Relaxed structures: Nb3Sn

One point defect at a time was put into Nb3Sn: Nb vacancy; Sn-on-Nb antisite. The perfect cell has 32 atoms. Its lattice was held, and the atoms relaxed.

A neutral Nb vacancy in Nb3Sn (Pm-3n), 32-atom cell, relaxed in r2SCAN (VASP):
{"group": "I-4m2", "cell": {"a": 10.605, "c": 10.605}, "sites": [["Nb", "2b", 0, 0, 0.5], ["Nb", "2c", 0, 0.5, 0.25], ["Nb", "2d", 0, 0.5, 0.75], ["Nb", "4e", 0, 0, 0.2465], ["Nb", "4f", 0, 0.5, 0.5016], ["Nb", "16j", 0.1254, 0.2502, 0.6251], ["Nb", "16j", 0.127, 0.2542, 0.1289], ["Sn", "8i", 0, 0.2479, 0.8774], ["Sn", "8i", 0, 0.2487, 0.3757]]}
